Triclinic Y2CBrCl from first principles

This crystal was built from Y2CBr2 (R-3m) by replacing 50% of the Br by Cl in an ordered pattern.

How was it computed?
Structure relaxed by HSE06+D3 in the program VASP. Relaxed separately: r2SCAN+D3(BJ) (VASP) and the machine-learned potential PET-MAD-S 1.6+D3(BJ).

Computing times, on virtual CPUs of a shared Intel Xeon server
Method | k-points | One run
HSE06+D3 (VASP) | 3×3×2 | not given
r2SCAN+D3(BJ) (VASP) | 5×5×3 | not given
GLLB-SC (GPAW) | 5×5×3 | 9.3 min on 2 CPUs
PET-MAD-S 1.6+D3(BJ) | n/a | under 1 s on 1 CPU
One run is the wall time to compute the 15-atom cell from scratch, at fixed geometry with those k-points, plus any analysis of its bands, orbitals and charges, which differs between methods. Semilocal runs correct the energies, forces and stresses of HSE06+D3 (VASP) for a coarse k-mesh, and a single run's time leaves them out.

The formation energy's elemental references include the Br2 molecule and diamond-cubic C. HSE06+D3 (VASP): In tests on layered crystals, this functional mostly had a layer's own lattice within 1%, but put the layers 2 to 3% too far apart. The HSE06+D3 k-mesh is coarse, which can put its gap about 0.05 eV off.

Where are the atoms?
The crystal is triclinic (P1). Its primitive cell in fractional coordinates:
a, b, c = 6.434, 6.434, 9.888 Å; α, β, γ = 84.56°, 102.16°, 120.01°
C 0.9996 0 0.9987
C 0.3327 0.6665 0.9986
C 0.6663 0.3334 0.9987
Cl 0.2268 0.9934 0.683
Cl 0.561 0.6601 0.683
Cl 0.7718 0.0065 0.3139
Br 0.8871 0.3255 0.6616
Br 0.4445 0.3404 0.3355
Br 0.113 0.6743 0.3356
Y 0.7124 0.6712 0.1365
Y 0.0435 0.3346 0.1354
Y 0.3807 0.0031 0.1364
Y 0.9536 0.6654 0.8613
Y 0.2887 0.3305 0.8614
Y 0.6181 0.9952 0.8604

What does the calculation predict?
Property | HSE06+D3 | r2SCAN+D3(BJ) | PET-MAD-S 1.6+D3(BJ)
Band gap (eV) | 1.66 | 1.21 | n/a
Formation energy (eV/atom) | n/a | −1.806 | −1.798
Volume per atom (Å³) | 23.10 | 22.78 | 22.89
Bulk modulus (GPa) | n/a | n/a | 35

In HSE06+D3 the gap is nearly direct in this ordered cell; the valence edge is mainly C p and Y d. GLLB-SC in the program GPAW disagrees on the band gap, giving 2.20 eV.

What is known of its stability?
At 0 K, PET-MAD-S 1.6+D3(BJ) finds no imaginary vibration in a supercell of 60 atoms.